Relaxed structures: ZnPb3

In ZnPb3, every Pb atom was replaced by Mg, Ag or Sn. Each began in the structure of ZnPb3, and the atoms and the lattice relaxed within its symmetry.

ZnPb3 (P63/mmc), unstable to distortion according to a learned potential, relaxed in r2SCAN (VASP):
{"group": "P6_3/mmc", "cell": {"a": 6.746, "c": 5.636}, "sites": [["Pb", "6h", 0.1699, 0.3398, 0.25], ["Zn", "2d", "1/3", "2/3", 0.75]]}

ZnPb3 (P63/mmc), unstable to distortion according to a learned potential, relaxed in PBEsol (VASP):
{"group": "P6_3/mmc", "cell": {"a": 6.689, "c": 5.527}, "sites": [["Pb", "6h", 0.1702, 0.3404, 0.25], ["Zn", "2d", "1/3", "2/3", 0.75]]}

ZnPb3 (P63/mmc), unstable to distortion according to a learned potential, relaxed in MS2 (VASP):
{"group": "P6_3/mmc", "cell": {"a": 6.675, "c": 5.474}, "sites": [["Pb", "6h", 0.1705, 0.3409, 0.25], ["Zn", "2d", "1/3", "2/3", 0.75]]}

ZnPb3 (P63/mmc), unstable to distortion according to a learned potential, relaxed in LDA (SIESTA):
{"group": "P6_3/mmc", "cell": {"a": 6.641, "c": 5.462}, "sites": [["Pb", "6h", 0.1705, 0.341, 0.25], ["Zn", "2d", "1/3", "2/3", 0.75]]}

ZnMg3 (P63/mmc), relaxed in r2SCAN (VASP):
{"group": "P6_3/mmc", "cell": {"a": 6.135, "c": 4.782}, "sites": [["Mg", "6h", 0.1713, 0.3426, 0.25], ["Zn", "2d", "1/3", "2/3", 0.75]]}

ZnMg3 (P63/mmc), relaxed in PBEsol (VASP):
{"group": "P6_3/mmc", "cell": {"a": 6.136, "c": 4.78}, "sites": [["Mg", "6h", 0.1713, 0.3426, 0.25], ["Zn", "2d", "1/3", "2/3", 0.75]]}

ZnMg3 (P63/mmc), relaxed in LDA (SIESTA):
{"group": "P6_3/mmc", "cell": {"a": 6.022, "c": 4.694}, "sites": [["Mg", "6h", 0.1715, 0.3431, 0.25], ["Zn", "2d", "1/3", "2/3", 0.75]]}

ZnAg3 (P63/mmc), relaxed in r2SCAN (VASP):
{"group": "P6_3/mmc", "cell": {"a": 5.689, "c": 4.706}, "sites": [["Ag", "6h", 0.1685, 0.3369, 0.25], ["Zn", "2d", "1/3", "2/3", 0.75]]}

ZnAg3 (P63/mmc), relaxed in PBEsol (VASP):
{"group": "P6_3/mmc", "cell": {"a": 5.63, "c": 4.645}, "sites": [["Ag", "6h", 0.1683, 0.3366, 0.25], ["Zn", "2d", "1/3", "2/3", 0.75]]}

ZnAg3 (P63/mmc), relaxed in LDA (SIESTA):
{"group": "P6_3/mmc", "cell": {"a": 5.546, "c": 4.568}, "sites": [["Ag", "6h", 0.1683, 0.3366, 0.25], ["Zn", "2d", "1/3", "2/3", 0.75]]}

ZnSn3 (P63/mmc), unstable to distortion according to a learned potential, relaxed in r2SCAN (VASP):
{"group": "P6_3/mmc", "cell": {"a": 6.37, "c": 5.574}, "sites": [["Sn", "6h", 0.167, 0.334, 0.25], ["Zn", "2d", "1/3", "2/3", 0.75]]}

ZnSn3 (P63/mmc), unstable to distortion according to a learned potential, relaxed in PBEsol (VASP):
{"group": "P6_3/mmc", "cell": {"a": 6.329, "c": 5.488}, "sites": [["Sn", "6h", 0.1676, 0.3353, 0.25], ["Zn", "2d", "1/3", "2/3", 0.75]]}

ZnSn3 (P63/mmc), unstable to distortion according to a learned potential, relaxed in MS2 (VASP):
{"group": "P6_3/mmc", "cell": {"a": 6.287, "c": 5.462}, "sites": [["Sn", "6h", 0.1677, 0.3353, 0.25], ["Zn", "2d", "1/3", "2/3", 0.75]]}

ZnSn3 (P63/mmc), unstable to distortion according to a learned potential, relaxed in LDA (SIESTA):
{"group": "P6_3/mmc", "cell": {"a": 6.3, "c": 5.446}, "sites": [["Sn", "6h", 0.1683, 0.3366, 0.25], ["Zn", "2d", "1/3", "2/3", 0.75]]}

ZnMg3 (P63/mmc), held on the lattice of ZnPb3, relaxed in r2SCAN (VASP):
{"group": "P6_3/mmc", "cell": {"a": 6.744, "c": 5.639}, "sites": [["Mg", "6h", 0.1704, 0.3407, 0.25], ["Zn", "2d", "1/3", "2/3", 0.75]]}

ZnMg3 (P63/mmc), held on the lattice of ZnPb3, relaxed in PBEsol (VASP):
{"group": "P6_3/mmc", "cell": {"a": 6.689, "c": 5.527}, "sites": [["Mg", "6h", 0.171, 0.342, 0.25], ["Zn", "2d", "1/3", "2/3", 0.75]]}

ZnMg3 (P63/mmc), held on the lattice of ZnPb3, relaxed in LDA (SIESTA):
{"group": "P6_3/mmc", "cell": {"a": 6.642, "c": 5.461}, "sites": [["Mg", "6h", 0.1712, 0.3424, 0.25], ["Zn", "2d", "1/3", "2/3", 0.75]]}
